Relaxed structures: Ag2As2S3TeSe2

In Ag2As2S3TeSe2, every Ag atom was replaced by Cu or Au. Each began in the structure of Ag2As2S3TeSe2, and the atoms and the lattice relaxed within its symmetry.

Au2As2S3TeSe2 (Cm), held on the lattice of Ag2As2S3TeSe2, relaxed in PBE (GPAW):
{"group": "Cm", "cell": {"a": 10.387, "b": 8.177, "c": 8.101, "beta": 123.94}, "sites": [["As", "2a", 0.1868, 0.5, 0.6368], ["As", "2a", 0.3167, 0, 0.4545], ["Au", "4b", 0.4954, 0.2408, 0.9365], ["S", "2a", 0.1825, 0.5, 0.109], ["S", "4b", 0.0025, 0.3003, 0.5534], ["Se", "2a", 0.2918, 0, 0.7774], ["Se", "2a", 0.3435, 0.5, 0.0121], ["Te", "2a", 0.1828, 0, 0.0306]]}
